Relaxed structures: TaNbAl4

In TaNbAl4, every Ta atom was replaced by Ti or Mo. Each began in the structure of TaNbAl4, and the atoms and the lattice relaxed within its symmetry.

TaNbAl4 (P2), unstable to distortion according to a learned potential, relaxed in PBE:
{"group": "P2", "cell": {"a": 5.09, "b": 7.051, "c": 8.47, "beta": 91.9}, "sites": [["Al", "2e", 0.0021, 0.9693, 0.6706], ["Al", "2e", 0.0025, 0.3527, 0.1736], ["Al", "2e", 0.2064, 0.6991, 0.1024], ["Al", "2e", 0.2378, 0.635, 0.4298], ["Al", "2e", 0.4911, 0.0208, 0.8423], ["Al", "2e", 0.4963, 0.323, 0.6588], ["Nb", "1a", 0, 0.0321, 0], ["Nb", "1b", 0, 0.2943, 0.5], ["Nb", "1d", 0.5, 0.9758, 0.5], ["Ta", "1c", 0.5, 0.3752, 0], ["Ta", "2e", 0.289, 0.6614, 0.771]]}
